Tetragonal MgFeRh4Al2 from first principles

The starting structure is a calculated one from the Open Quantum Materials Database.

How was it computed?
The geometry is from r2SCAN (our DFT code, 500 eV cutoff) under symmetry constraints. Values from the hybrid HSE06 (our DFT code), PBEsol (our DFT code) and the machine-learned potential MACE-MPA-0 follow a separate relaxation.

Computing times, on virtual CPUs of a shared AMD EPYC server
Method | k-points | One run
r2SCAN (our DFT code) | 8×8×6 | 81 s on 1 CPU
r2SCAN (VASP) | 8×8×6 | not given
PBEsol (our DFT code) | 8×8×6 | 69 s on 1 CPU
r2SCAN+SOC (VASP) | 8×8×6 | not given
r2SCAN+rVV10 (our DFT code) | 8×8×6 | 52 s on 1 CPU
HSE06 (our DFT code) | 7×7×5 | 48 s on 8 CPUs
MACE-MPA-0 | n/a | under 1 s on 1 CPU
PBEsol+DMFT (w2dynamics) | 10×10×8 | not given
One run is the wall time to compute the 8-atom cell from scratch, at fixed geometry with those k-points, plus any analysis of its bands, orbitals and charges, which differs between methods. DMFT's k-points and times are for primitive cells, which can have fewer atoms, and one run covers its bands and all the iterations of its loop.

HSE06 tends to make a metal's bands too wide and its moments too large, so a GGA is often nearer to measurement. The density of states is a broadened average over interpolated bands, and can be 20% or more from the value at the Fermi level itself. Bulk MgFeRh4Al2 was computed with parallel spins. At its relaxed geometry under PBEsol, the lower of two antiparallel starts ends about 60 meV per magnetic atom higher, and no other order was tried.

Where are the atoms?
The crystal is tetragonal (P4/mmm). Its primitive cell in POSCAR format:
MgFeRh4Al2
1.0
4.2415 0 0
0 4.2415 0
0 0 6.0086
Mg Al Fe Rh
1 2 1 4
Direct
0 0 0
0 0 0.5
0.5 0.5 0
0.5 0.5 0.5
0 0.5 0.2564
0 0.5 0.7436
0.5 0 0.2564
0.5 0 0.7436

What does the calculation predict?
Property | r2SCAN | HSE06 | PBEsol | MACE-MPA-0
Formation energy (eV/atom) | −0.833 | −1.046 | −0.707 | −0.746
Spin moment per atom (μB) | 0.56 | 0.59 | 0.54 | n/a
Volume per atom (Å³) | 13.51 | 13.46 | 13.36 | 13.91
Bulk modulus (GPa) | 193 | 193 | 194 | 186
Density of states at E_F (states/eV per atom) | 0.17 | 0.14 | 0.21 | n/a
Shear modulus (GPa) | 110 | 114 | 106 | 94
Debye temperature from elasticity (K) | 504 | 511 | 493 | 469

It has no band gap in r2SCAN. It has none in HSE06 either. Dynamical mean-field theory (PBEsol+DMFT in w2dynamics; U = 6.6 eV and J = 0.82 eV on Fe d; U = 4.5 eV and J = 0.67 eV on Rh d) describes the paramagnet at 600 K. Such results depend on U and J. The paramagnet is a bad metal, in which d electrons of Fe scatter too strongly to form quasiparticles, so it has no mass enhancement. It has unscreened d moments of up to 3.0 μB.

What is known of its stability?
At 0 K, PBEsol finds no imaginary vibration at the zone centre.